Relaxed structures: NbPtSe2Te2

In a sheet of NbPtSe2Te2, a fraction x of the Se atoms was replaced by S. Every composition used one cell of 12 atoms with 4 of these sites, and the atoms and the in-plane lattice relaxed.

A sheet of NbPtSe2Te2, relaxed in r2SCAN (VASP):
12
Lattice="-3.6856 6.2733 0 -3.6856 -6.2733 0 0 0 16.7424" pbc="T T F"
Se -5.528 -0.953 6.56
Se -1.843 -0.953 6.56
Se -3.686 -4.21 6.952
Se -3.686 2.063 6.952
Nb -5.528 -2.787 8.178
Nb -1.843 -2.787 8.178
Pt -3.686 -0.239 8.244
Pt -3.686 6.035 8.244
Te -5.528 0.997 9.768
Te -1.843 0.997 9.768
Te -3.686 -2.217 10.172
Te -3.686 4.056 10.172

A sheet of NbPtSe2Te2, relaxed in PBEsol (VASP):
12
Lattice="-3.6223 6.1512 0 -3.6223 -6.1512 0 0 0 16.7424" pbc="T T F"
Se -5.433 -0.924 6.525
Se -1.811 -0.924 6.525
Se -3.622 -4.126 6.963
Se -3.622 2.025 6.963
Nb -5.433 -2.706 8.196
Nb -1.811 -2.706 8.196
Pt -3.622 -0.263 8.22
Pt -3.622 5.888 8.22
Te -5.433 0.988 9.766
Te -1.811 0.988 9.766
Te -3.622 -2.195 10.204
Te -3.622 3.956 10.204

A sheet of NbPtSe2Te2, relaxed in LDA (SIESTA):
12
Lattice="-3.6183 6.102 0 -3.6183 -6.102 0 0 0 16.7424" pbc="T T F"
Se -5.427 -0.923 6.486
Se -1.809 -0.923 6.486
Se -3.618 -4.063 6.938
Se -3.618 2.039 6.938
Nb -5.427 -2.671 8.206
Nb -1.809 -2.671 8.206
Pt -3.618 -0.267 8.212
Pt -3.618 5.835 8.212
Te -5.427 0.976 9.796
Te -1.809 0.976 9.796
Te -3.618 -2.204 10.235
Te -3.618 3.898 10.235

A sheet of Nb2Pt2Se3STe4, relaxed in r2SCAN (VASP) (doubtful: the cells may differ in a second way, such as a distortion that only some of them made, so their differences needn't come from the stated change):
12
Lattice="-3.6841 6.3068 0 -3.6841 -6.3068 0 0 0 16.6763" pbc="T T F"
Se -5.521 -0.962 6.539
Se -1.848 -0.962 6.539
Se -3.684 2.092 6.939
S -3.684 -4.332 7.099
Nb -5.304 -2.855 8.108
Nb -2.064 -2.855 8.108
Pt -3.684 -0.167 8.212
Pt -3.684 6.092 8.217
Te -5.526 0.995 9.733
Te -1.843 0.995 9.733
Te -3.684 4.046 9.989
Te -3.684 -2.088 10.174

A sheet of Nb2Pt2Se3STe4, relaxed in PBEsol (VASP) (doubtful: the cells may differ in a second way, such as a distortion that only some of them made, so their differences needn't come from the stated change):
12
Lattice="-3.6127 6.1389 0 -3.6127 -6.1389 0 0 0 16.6763" pbc="T T F"
Se -5.424 -0.912 6.487
Se -1.801 -0.912 6.487
Se -3.613 2.033 6.92
S -3.613 -4.146 7.117
Nb -5.302 -2.732 8.121
Nb -1.923 -2.732 8.121
Pt -3.613 -0.23 8.184
Pt -3.613 5.884 8.186
Te -5.405 0.98 9.75
Te -1.82 0.98 9.75
Te -3.613 3.904 10.081
Te -3.613 -2.119 10.185

A sheet of Nb2Pt2Se3STe4, relaxed in LDA (SIESTA) (doubtful: the cells may differ in a second way, such as a distortion that only some of them made, so their differences needn't come from the stated change):
12
Lattice="-3.601 6.0981 0 -3.601 -6.0981 0 0 0 16.6763" pbc="T T F"
Se -5.404 -0.914 6.447
Se -1.798 -0.914 6.447
Se -3.601 2.041 6.891
S -3.601 -4.101 7.112
Nb -5.298 -2.707 8.122
Nb -1.904 -2.707 8.122
Pt -3.601 -0.239 8.18
Pt -3.601 5.86 8.176
Te -5.387 0.975 9.788
Te -1.815 0.975 9.788
Te -3.601 3.881 10.107
Te -3.601 -2.151 10.209

A sheet of NbPtSeSTe2, relaxed in r2SCAN (VASP):
12
Lattice="-3.6431 6.2049 0 -3.6431 -6.2049 0 0 0 16.6559" pbc="T T F"
Se -5.465 -0.905 6.492
Se -1.822 -0.905 6.492
S -3.643 -4.142 7.043
S -3.643 2.063 7.043
Nb -5.465 -2.798 8.047
Nb -1.822 -2.798 8.047
Pt -3.643 -0.215 8.189
Pt -3.643 5.99 8.189
Te -5.465 0.969 9.786
Te -1.822 0.969 9.786
Te -3.643 -2.215 10.077
Te -3.643 3.99 10.077

A sheet of NbPtSeSTe2, relaxed in PBEsol (VASP):
12
Lattice="-3.5763 6.0732 0 -3.5763 -6.0732 0 0 0 16.6559" pbc="T T F"
Se -5.364 -0.876 6.45
Se -1.788 -0.876 6.45
S -3.576 -4.062 7.057
S -3.576 2.011 7.057
Nb -5.364 -2.713 8.068
Nb -1.788 -2.713 8.068
Pt -3.576 -0.23 8.157
Pt -3.576 5.843 8.157
Te -5.364 0.956 9.792
Te -1.788 0.956 9.792
Te -3.576 -2.184 10.111
Te -3.576 3.889 10.111

A sheet of NbPtSeSTe2, relaxed in LDA (SIESTA):
12
Lattice="-3.5645 6.0215 0 -3.5645 -6.0215 0 0 0 16.6559" pbc="T T F"
Se -5.347 -0.876 6.407
Se -1.782 -0.876 6.407
S -3.564 -4.011 7.046
S -3.564 2.01 7.046
Nb -5.347 -2.688 8.068
Nb -1.782 -2.688 8.068
Pt -3.564 -0.219 8.147
Pt -3.564 5.802 8.147
Te -5.347 0.945 9.831
Te -1.782 0.945 9.831
Te -3.564 -2.183 10.137
Te -3.564 3.839 10.137

A sheet of Nb2Pt2SeS3Te4, relaxed in r2SCAN (VASP):
12
Lattice="-3.6267 6.191 0 -3.6267 -6.191 0 0 0 16.6356" pbc="T T F"
Se -5.44 -0.896 6.464
S -1.813 -0.904 6.639
S -3.627 -4.128 7.007
S -3.627 2.063 7.007
Nb -5.44 -2.786 8.014
Nb -1.813 -2.777 8.007
Pt -3.612 -0.217 8.172
Pt -3.641 5.974 8.172
Te -5.44 0.946 9.764
Te -1.813 0.981 9.791
Te -3.626 -2.224 10.057
Te -3.628 3.967 10.057

A sheet of Nb2Pt2SeS3Te4, relaxed in PBEsol (VASP):
12
Lattice="-3.5604 6.0585 0 -3.5604 -6.0585 0 0 0 16.6356" pbc="T T F"
Se -5.341 -0.863 6.424
S -1.78 -0.87 6.6
S -3.56 -4.047 7.021
S -3.561 2.012 7.021
Nb -5.341 -2.704 8.032
Nb -1.78 -2.695 8.03
Pt -3.545 -0.23 8.136
Pt -3.576 5.828 8.136
Te -5.341 0.93 9.772
Te -1.78 0.964 9.801
Te -3.56 -2.192 10.09
Te -3.56 3.866 10.09

A sheet of Nb2Pt2SeS3Te4, relaxed in LDA (SIESTA):
12
Lattice="-3.5497 6.0017 0 -3.5497 -6.0017 0 0 0 16.6356" pbc="T T F"
Se -5.325 -0.865 6.373
S -1.775 -0.853 6.588
S -3.549 -3.987 7.003
S -3.55 2.015 7.003
Nb -5.325 -2.674 8.033
Nb -1.775 -2.671 8.028
Pt -3.532 -0.219 8.117
Pt -3.568 5.783 8.117
Te -5.325 0.908 9.816
Te -1.775 0.951 9.835
Te -3.549 -2.194 10.119
Te -3.551 3.808 10.119

A sheet of NbPtS2Te2, relaxed in r2SCAN (VASP):
12
Lattice="-3.6118 6.1783 0 -3.6118 -6.1783 0 0 0 16.6152" pbc="T T F"
S -5.418 -0.895 6.614
S -1.806 -0.895 6.614
S -3.612 -4.113 6.969
S -3.612 2.065 6.969
Nb -5.418 -2.767 7.972
Nb -1.806 -2.767 7.972
Pt -3.612 -0.218 8.157
Pt -3.612 5.961 8.157
Te -5.418 0.958 9.77
Te -1.806 0.958 9.77
Te -3.612 -2.233 10.035
Te -3.612 3.946 10.035

A sheet of NbPtS2Te2, relaxed in PBEsol (VASP):
12
Lattice="-3.5462 6.0455 0 -3.5462 -6.0455 0 0 0 16.6152" pbc="T T F"
S -5.319 -0.861 6.573
S -1.773 -0.861 6.573
S -3.546 -4.035 6.986
S -3.546 2.01 6.986
Nb -5.319 -2.687 7.994
Nb -1.773 -2.687 7.994
Pt -3.546 -0.228 8.115
Pt -3.546 5.818 8.115
Te -5.319 0.939 9.779
Te -1.773 0.939 9.779
Te -3.546 -2.197 10.068
Te -3.546 3.848 10.068

A sheet of NbPtS2Te2, relaxed in LDA (SIESTA):
12
Lattice="-3.538 5.993 0 -3.538 -5.993 0 0 0 16.6152" pbc="T T F"
S -5.307 -0.85 6.555
S -1.769 -0.85 6.555
S -3.538 -3.976 6.965
S -3.538 2.017 6.965
Nb -5.307 -2.664 7.996
Nb -1.769 -2.664 7.996
Pt -3.538 -0.219 8.09
Pt -3.538 5.774 8.09
Te -5.307 0.919 9.814
Te -1.769 0.919 9.814
Te -3.538 -2.2 10.097
Te -3.538 3.793 10.097
